Lu3V8Ru3Ga (Pm-3m)

The starting structure is that of ErRuGa3 (Pm-3m), with the Ga on one of its sites replaced by V, and Er replaced by Lu.

VASP relaxed the atoms and the lattice in PBE, with PBE PAW potentials (V_pv, Ga_d, Ru_pv, Lu_3), a 520 eV cutoff, Gaussian smearing of 0.1 eV and 4×4×4 k-points along the computed cell's own vectors. The spins are collinear and spin–orbit coupling is left out, so no moment has an orbital part. An atom's moment is the part within a sphere round it, so the atoms' moments needn't add up to the cell's.

Computing times, on virtual CPUs of a shared Intel Xeon server
Method | k-points | Work | Runs | Total CPU time
PBE (VASP) | 4×4×4 | 1 cell of 15 atoms, relaxed | 6 | 2 h
A total includes any relaxation, mostly from another method's geometry, and further runs for band edges, spin states, other properties or references, whose cells and meshes can differ.

A machine-learned potential finds that the relaxed structure, once disturbed, distorts and gains about 133 meV per atom or more. The PBE formation energy is against the pure elements, each relaxed by the same method, and has no fitted corrections. In a test on known compounds, such values lay typically 0.05 eV per atom from measured enthalpies, and over 0.18 in one case of ten.

The crystal is cubic (Pm-3m). Its 15-atom cell in JSON:
{"lattice_angstrom": [[6.2632, 0.0, 0.0], [0.0, 6.2632, 0.0], [0.0, 0.0, 6.2632]], "species": ["V", "V", "V", "V", "V", "V", "V", "V", "Ga", "Ru", "Ru", "Ru", "Lu", "Lu", "Lu"], "fractional": [[0.2195, 0.2195, 0.7805], [0.2195, 0.7805, 0.2195], [0.7805, 0.2195, 0.2195], [0.7805, 0.7805, 0.7805], [0.7805, 0.7805, 0.2195], [0.7805, 0.2195, 0.7805], [0.2195, 0.7805, 0.7805], [0.2195, 0.2195, 0.2195], [0.5, 0.5, 0.5], [0.0, 0.0, 0.5], [0.0, 0.5, 0.0], [0.5, 0.0, 0.0], [0.5, 0.5, 0.0], [0.5, 0.0, 0.5], [0.0, 0.5, 0.5]]}

Spin moments in μB, in the same order of atoms:
PBE: 0.00 0.00 0.00 0.00 0.00 0.00 0.00 0.00 0.00 0.00 0.00 0.00 0.00 0.00 0.00

Property | Method and value
Net spin moment of the 15-atom cell | PBE gives 0.00 μB
Formation energy | PBE gives 0.164 eV/atom
Volume | PBE gives 16.38 Å³ per atom

In PBE the state given has no atom with a moment of 0.1 μB or more, and no gap or one of under 0.1 eV. Its spins started with sizes of 2.5 μB on V. The crystal was first relaxed from a start with parallel spins, and two other patterns of signs were then tried at that geometry. Both ended with much the same moments as the first. An order that wasn't tried may lie lower. The relaxation kept the symmetry of the atoms and their starting spins. Any distortions of under 0.02 Å were then averaged out.

As the formation energy is positive, the crystal is unstable against its elements in this method.